Relaxed structures: AgCuIn2S4

In AgCuIn2S4, a fraction x of the S atoms was replaced by Te. Every composition used one cell of 8 atoms with 4 of these sites, and the atoms and the lattice relaxed.

AgCuIn2TeS3 (Cm), relaxed in r2SCAN (VASP):
{"group": "Cm", "cell": {"a": 8.167, "b": 8.336, "c": 7.059, "beta": 124.29}, "sites": [["Ag", "2a", 0.4791, 0.5, 0.0225], ["Cu", "2a", 0.0384, 0.5, 0.0199], ["In", "4b", 0.4921, 0.2392, 0.485], ["S", "2a", 0.1048, 0.5, 0.7429], ["S", "4b", 0.1204, 0.2681, 0.2332], ["Te", "2a", 0.1526, 0, 0.7781]]}

AgCuIn2TeS3 (Cm), relaxed in PBEsol (VASP):
{"group": "Cm", "cell": {"a": 8.13, "b": 8.267, "c": 7.0, "beta": 124.61}, "sites": [["Ag", "2a", 0.481, 0.5, 0.0207], ["Cu", "2a", 0.0388, 0.5, 0.0209], ["In", "4b", 0.4911, 0.2386, 0.4847], ["S", "2a", 0.1095, 0.5, 0.7501], ["S", "4b", 0.1168, 0.2667, 0.2286], ["Te", "2a", 0.1549, 0, 0.7817]]}

AgCuIn2TeS3 (Cm), relaxed in N12 (VASP):
{"group": "Cm", "cell": {"a": 8.111, "b": 8.271, "c": 7.027, "beta": 124.33}, "sites": [["Ag", "2a", 0.4793, 0.5, 0.0166], ["Cu", "2a", 0.0393, 0.5, 0.0222], ["In", "4b", 0.4917, 0.239, 0.4854], ["S", "2a", 0.1042, 0.5, 0.7423], ["S", "4b", 0.1202, 0.2668, 0.2352], ["Te", "2a", 0.1533, 0, 0.7776]]}

AgCuIn2Te2S2 (Fmm2), relaxed in PBEsol (VASP):
{"group": "Fmm2", "cell": {"a": 8.355, "b": 8.552, "c": 11.851}, "sites": [["Ag", "4a", 0, 0, 0.0187], ["Cu", "4a", 0, 0, 0.5215], ["In", "8b", 0.25, 0.25, 0.2344], ["S", "8c", 0, 0.2337, 0.6126], ["Te", "8d", 0.2365, 0, 0.3829]]}

AgCuIn2Te2S2 (Fmm2), relaxed in N12 (VASP):
{"group": "Fmm2", "cell": {"a": 8.33, "b": 8.584, "c": 11.947}, "sites": [["Ag", "4a", 0, 0, 0.0146], ["Cu", "4a", 0, 0, 0.5238], ["In", "8b", 0.25, 0.25, 0.235], ["S", "8c", 0, 0.2339, 0.6156], ["Te", "8d", 0.2345, 0, 0.3802]]}

AgCuIn2Te3S (Cm), relaxed in PBEsol (VASP):
{"group": "Cm", "cell": {"a": 8.746, "b": 8.648, "c": 7.451, "beta": 125.35}, "sites": [["Ag", "2a", 0.4662, 0.5, 0.9825], ["Cu", "2a", 0.0151, 0.5, 0.9789], ["In", "4b", 0.0064, 0.2638, 0.5153], ["S", "2a", 0.1167, 0.5, 0.7625], ["Te", "2a", 0.1576, 0, 0.788], ["Te", "4b", 0.1158, 0.263, 0.2287]]}

AgCuIn2Te3S (Cm), relaxed in N12 (VASP):
{"group": "Cm", "cell": {"a": 8.77, "b": 8.653, "c": 7.497, "beta": 125.28}, "sites": [["Ag", "2a", 0.4682, 0.5, 0.9859], ["Cu", "2a", 0.0152, 0.5, 0.9771], ["In", "4b", 0.0059, 0.2634, 0.5149], ["S", "2a", 0.1136, 0.5, 0.756], ["Te", "2a", 0.156, 0, 0.785], ["Te", "4b", 0.1175, 0.2639, 0.2331]]}

AgCuIn2Te4 (I-42m), relaxed in N12 (VASP):
{"group": "I-42m", "cell": {"a": 6.338, "c": 12.602}, "sites": [["Ag", "2a", 0, 0, 0], ["Cu", "2b", 0, 0, 0.5], ["In", "4d", 0, 0.5, 0.25], ["Te", "8i", 0.2373, 0.2373, 0.3854]]}
